Relaxed structures: HfZrTi2Si8

One point defect at a time was put into HfZrTi2Si8: Ti-on-Si antisite (site 2 of 6); Hf interstitial. The perfect cell has 24 atoms. Its lattice was held, and the atoms relaxed.

A neutral Ti-on-Si antisite (site 2 of 6) in HfZrTi2Si8 (Cm), 24-atom cell, relaxed in r2SCAN:
24
Lattice="0 7.1969 -0.0001 7.211 0 0 -3.6055 -1.7991 -7.0965" pbc="T T T"
Si 3.605 0.009 -6.312
Si 0 3.596 -6.275
Si 0 0.004 -6.247
Ti -1.709 1.715 -5.67
Ti 1.709 1.715 -5.67
Ti -1.708 5.484 -5.682
Ti 1.708 5.484 -5.682
Ti 3.605 3.596 -5.639
Si -1.796 -0.005 -3.654
Si 1.796 -0.005 -3.654
Si 3.605 1.759 -3.687
Si -1.76 3.605 -3.691
Si 1.76 3.605 -3.691
Si 3.605 5.438 -3.708
Si 0 1.791 -3.643
Si 0 5.407 -3.645
Zr 3.605 3.641 -1.555
Zr 0 -0.003 -1.497
Hf 3.605 -0.047 -1.538
Hf 0 3.6 -1.534
Si 1.834 1.802 -0.738
Si 5.377 1.802 -0.738
Si 1.697 5.391 -0.504
Si 5.514 5.391 -0.504

A neutral Ti-on-Si antisite (site 2 of 6) in HfZrTi2Si8 (Cm), 24-atom cell, relaxed in PBEsol:
24
Lattice="0 7.1765 0 7.2007 0 0 -3.6004 -1.7941 -6.9742" pbc="T T T"
Si 3.6 0.008 -6.172
Si 0 0.005 -6.114
Si 0 3.585 -6.122
Ti -1.712 1.712 -5.585
Ti 1.712 1.712 -5.585
Ti -1.71 5.467 -5.597
Ti 1.71 5.467 -5.597
Ti 3.6 3.584 -5.55
Si -1.791 -0.005 -3.585
Si 1.791 -0.005 -3.585
Si 0 1.783 -3.58
Si 3.6 1.751 -3.62
Si -1.756 3.595 -3.625
Si 1.756 3.595 -3.625
Si 0 5.394 -3.581
Si 3.6 5.424 -3.648
Zr 0 -0.004 -1.454
Hf 3.6 -0.049 -1.497
Hf 0 3.59 -1.493
Zr 3.6 3.632 -1.516
Si 1.83 1.797 -0.756
Si 5.371 1.797 -0.756
Si 1.705 5.377 -0.523
Si 5.495 5.377 -0.523
